Relaxed structures: BiSb3S3Te3

The amount of P in BiSb3S3Te3 was varied, by putting it in place of one Te atom (next to 3 Sb) in cells of 40 and 20 atoms. In each cell the atoms and the lattice relaxed.

P substituting for Te (next to 3 Sb) in BiSb3S3Te3 (R3m), 8.33% P, relaxed in PBE+D3(BJ):
{"group": "R3m", "cell": {"a": 8.155, "c": 56.937}, "sites": [["Bi", "3a", 0, 0, 0.2944], ["Bi", "9b", 0.0006, 0.5003, 0.2948], ["P", "3a", 0, 0, 0.1059], ["S", "3a", 0, 0, 0.3933], ["S", "3a", 0, 0, 0.6033], ["S", "3a", 0, 0, 0.8949], ["S", "9b", 0.0001, 0.5, 0.6035], ["S", "9b", 0.0054, 0.5027, 0.896], ["S", "9b", 0.1694, 0.3388, 0.7265], ["Sb", "3a", 0, 0, 0.2079], ["Sb", "3a", 0, 0, 0.7022], ["Sb", "3a", 0, 0, 0.8027], ["Sb", "9b", 0.001, 0.5005, 0.2043], ["Sb", "9b", 0.0018, 0.5009, 0.7028], ["Sb", "9b", 0.0174, 0.5087, 0.7973], ["Te", "3a", 0, 0, 0.0004], ["Te", "3a", 0, 0, 0.503], ["Te", "9b", 0.1669, 0.3338, 0.3339], ["Te", "9b", 0.1687, 0.3373, 0.8365], ["Te", "9b", 0.1711, 0.3422, 0.4351]]}

P substituting for Te (next to 3 Sb) in BiSb3S3Te3 (R3m), 16.7% P, relaxed in PBE+D3(BJ):
20
Lattice="-3.5132 -2.0284 0.0001 -3.5132 2.0284 0.0001 -2.3433 0 -37.4625" pbc="T T T"
Sb -4.685 0 -35.542
S -7.027 0 -34.132
S -2.343 0 -31.92
Bi -4.685 0 -30.506
Te -7.027 0 -28.253
Sb -2.343 0 -26.236
S -4.685 0 -24.859
Te -7.027 0 -22.346
Sb -2.343 0 -20.545
Te -4.685 0 -18.449
Sb -7.027 0 -16.412
S -2.343 0 -15.082
S -4.685 0 -12.682
Bi -7.027 0 -11.259
Te -2.342 0 -9.042
Sb -4.685 0 -6.988
S -7.027 0 -5.627
P -2.342 0 -3.62
Sb -4.684 0 -2.326
Te -7.026 0 -0.064
